Relaxed structures: MnAgZnIn

A uniaxial stress strained MnAgZnIn along [110]. Positive strain is tensile. Indices refer to the conventional cell of the ordered crystal (P4mm). The atoms and the rest of the lattice relaxed, so that the only stress is the imposed one.

MnAgZnIn (P4mm), spin-polarized, relaxed in r2SCAN (our DFT code):
{"group": "P4mm", "cell": {"a": 3.099, "c": 7.051}, "sites": [["Ag", "1a", 0, 0, 0.5563], ["In", "1b", 0.5, 0.5, 0.2632], ["Mn", "1a", 0, 0, 0.9965], ["Zn", "1b", 0.5, 0.5, 0.7863]]}

MnAgZnIn (P4mm), spin-polarized, relaxed in AM05 (VASP):
{"group": "P4mm", "cell": {"a": 2.969, "c": 7.248}, "sites": [["Ag", "1a", 0, 0, 0.5531], ["In", "1b", 0.5, 0.5, 0.2591], ["Mn", "1a", 0, 0, 0.9994], ["Zn", "1b", 0.5, 0.5, 0.7908]]}

MnAgZnIn (P4mm), spin-polarized, relaxed in HSE06 (our DFT code) (doubtful: it relaxed to a cell whose proportions differ from the given one's by over 8%):
{"group": "P4mm", "cell": {"a": 3.035, "c": 7.767}, "sites": [["Ag", "1a", 0, 0, 0.5501], ["In", "1b", 0.5, 0.5, 0.2714], ["Mn", "1a", 0, 0, 0.0016], ["Zn", "1b", 0.5, 0.5, 0.7792]]}

MnAgZnIn (P4mm), -0.75% uniaxial strain along [110], spin-polarized, relaxed in r2SCAN (our DFT code):
{"group": "Cmm2", "cell": {"a": 4.35, "b": 4.38, "c": 7.082}, "sites": [["Ag", "2a", 0, 0, 0.444], ["In", "2b", 0, 0.5, 0.737], ["Mn", "2a", 0, 0, 0.0032], ["Zn", "2b", 0, 0.5, 0.2135]]}

MnAgZnIn (P4mm), -0.75% uniaxial strain along [110], spin-polarized, relaxed in PBEsol (our DFT code) (doubtful: it relaxed to a cell whose proportions differ from the given one's by over 8%):
{"group": "Cmm2", "cell": {"a": 4.142, "b": 4.165, "c": 7.361}, "sites": [["Ag", "2a", 0, 0, 0.4474], ["In", "2b", 0, 0.5, 0.7418], ["Mn", "2a", 0, 0, 0.0004], ["Zn", "2b", 0, 0.5, 0.2081]]}

MnAgZnIn (P4mm), -0.75% uniaxial strain along [110], spin-polarized, relaxed in AM05 (VASP):
{"group": "Cmm2", "cell": {"a": 4.167, "b": 4.188, "c": 7.306}, "sites": [["Ag", "2a", 0, 0, 0.4474], ["In", "2b", 0, 0.5, 0.7411], ["Mn", "2a", 0, 0, 0.0002], ["Zn", "2b", 0, 0.5, 0.209]]}

MnAgZnIn (P4mm), -0.75% uniaxial strain along [110], spin-polarized, relaxed in HSE06 (our DFT code) (doubtful: it relaxed to a cell whose proportions differ from the given one's by over 8%):
{"group": "Cmm2", "cell": {"a": 4.258, "b": 4.294, "c": 7.804}, "sites": [["Ag", "2a", 0, 0, 0.4501], ["In", "2b", 0, 0.5, 0.7286], ["Mn", "2a", 0, 0, 0.9982], ["Zn", "2b", 0, 0.5, 0.2208]]}

MnAgZnIn (P4mm), -1.5% uniaxial strain along [110], spin-polarized, relaxed in r2SCAN (our DFT code):
{"group": "Cmm2", "cell": {"a": 4.317, "b": 4.373, "c": 7.127}, "sites": [["Ag", "2a", 0, 0, 0.4445], ["In", "2b", 0, 0.5, 0.7371], ["Mn", "2a", 0, 0, 0.0028], ["Zn", "2b", 0, 0.5, 0.2133]]}

MnAgZnIn (P4mm), -1.5% uniaxial strain along [110], spin-polarized, relaxed in PBEsol (our DFT code) (doubtful: it relaxed to a cell whose proportions differ from the given one's by over 8%):
{"group": "Cmm2", "cell": {"a": 4.111, "b": 4.158, "c": 7.403}, "sites": [["Ag", "2a", 0, 0, 0.4476], ["In", "2b", 0, 0.5, 0.7423], ["Mn", "2a", 0, 0, 0.0001], ["Zn", "2b", 0, 0.5, 0.2077]]}

MnAgZnIn (P4mm), -1.5% uniaxial strain along [110], spin-polarized, relaxed in AM05 (VASP):
{"group": "Cmm2", "cell": {"a": 4.136, "b": 4.181, "c": 7.352}, "sites": [["Ag", "2a", 0, 0, 0.4477], ["In", "2b", 0, 0.5, 0.7413], ["Mn", "2a", 0, 0, 0], ["Zn", "2b", 0, 0.5, 0.2087]]}

MnAgZnIn (P4mm), -1.5% uniaxial strain along [110], spin-polarized, relaxed in HSE06 (our DFT code) (doubtful: it relaxed to a cell whose proportions differ from the given one's by over 8%):
{"group": "Cmm2", "cell": {"a": 4.226, "b": 4.298, "c": 7.843}, "sites": [["Ag", "2a", 0, 0, 0.4503], ["In", "2b", 0, 0.5, 0.7284], ["Mn", "2a", 0, 0, 0.9983], ["Zn", "2b", 0, 0.5, 0.2207]]}

MnAgZnIn (P4mm), -2.25% uniaxial strain along [110], spin-polarized, relaxed in r2SCAN (our DFT code) (doubtful):
{"group": "Cmm2", "cell": {"a": 4.284, "b": 4.347, "c": 7.221}, "sites": [["Ag", "2a", 0, 0, 0.4452], ["In", "2b", 0, 0.5, 0.7369], ["Mn", "2a", 0, 0, 0.0023], ["Zn", "2b", 0, 0.5, 0.2133]]}

MnAgZnIn (P4mm), -2.25% uniaxial strain along [110], spin-polarized, relaxed in PBEsol (our DFT code) (doubtful: it relaxed to a cell whose proportions differ from the given one's by over 8%):
{"group": "Cmm2", "cell": {"a": 4.079, "b": 4.154, "c": 7.444}, "sites": [["Ag", "2a", 0, 0, 0.448], ["In", "2b", 0, 0.5, 0.7427], ["Mn", "2a", 0, 0, 0.9997], ["Zn", "2b", 0, 0.5, 0.2073]]}

MnAgZnIn (P4mm), -2.25% uniaxial strain along [110], spin-polarized, relaxed in AM05 (VASP):
{"group": "Cmm2", "cell": {"a": 4.104, "b": 4.177, "c": 7.392}, "sites": [["Ag", "2a", 0, 0, 0.448], ["In", "2b", 0, 0.5, 0.7416], ["Mn", "2a", 0, 0, 0.9997], ["Zn", "2b", 0, 0.5, 0.2084]]}

MnAgZnIn (P4mm), -2.25% uniaxial strain along [110], spin-polarized, relaxed in HSE06 (our DFT code) (doubtful: it relaxed to a cell whose proportions differ from the given one's by over 8%):
{"group": "Cmm2", "cell": {"a": 4.194, "b": 4.301, "c": 7.882}, "sites": [["Ag", "2a", 0, 0, 0.4505], ["In", "2b", 0, 0.5, 0.7284], ["Mn", "2a", 0, 0, 0.9984], ["Zn", "2b", 0, 0.5, 0.2205]]}

MnAgZnIn (P4mm), -2.25% uniaxial strain along [110], other dimensions held, spin-polarized, relaxed in r2SCAN (our DFT code):
{"group": "Cmm2", "cell": {"a": 4.284, "b": 4.383, "c": 7.045}, "sites": [["Ag", "2a", 0, 0, 0.4447], ["In", "2b", 0, 0.5, 0.7371], ["Mn", "2a", 0, 0, 0.0027], ["Zn", "2b", 0, 0.5, 0.2132]]}

MnAgZnIn (P4mm), -2.25% uniaxial strain along [110], other dimensions held, spin-polarized, relaxed in PBEsol (our DFT code) (doubtful: it relaxed to a cell whose proportions differ from the given one's by over 8%):
{"group": "Cmm2", "cell": {"a": 4.079, "b": 4.173, "c": 7.316}, "sites": [["Ag", "2a", 0, 0, 0.4476], ["In", "2b", 0, 0.5, 0.7424], ["Mn", "2a", 0, 0, 0.0001], ["Zn", "2b", 0, 0.5, 0.2075]]}

MnAgZnIn (P4mm), -2.25% uniaxial strain along [110], other dimensions held, spin-polarized, relaxed in AM05 (VASP):
{"group": "Cmm2", "cell": {"a": 4.104, "b": 4.199, "c": 7.249}, "sites": [["Ag", "2a", 0, 0, 0.4476], ["In", "2b", 0, 0.5, 0.7413], ["Mn", "2a", 0, 0, 0.0001], ["Zn", "2b", 0, 0.5, 0.2087]]}

MnAgZnIn (P4mm), -2.25% uniaxial strain along [110], other dimensions held, spin-polarized, relaxed in HSE06 (our DFT code) (doubtful: it relaxed to a cell whose proportions differ from the given one's by over 8%):
{"group": "Cmm2", "cell": {"a": 4.194, "b": 4.29, "c": 7.772}, "sites": [["Ag", "2a", 0, 0, 0.4506], ["In", "2b", 0, 0.5, 0.7286], ["Mn", "2a", 0, 0, 0.998], ["Zn", "2b", 0, 0.5, 0.2205]]}
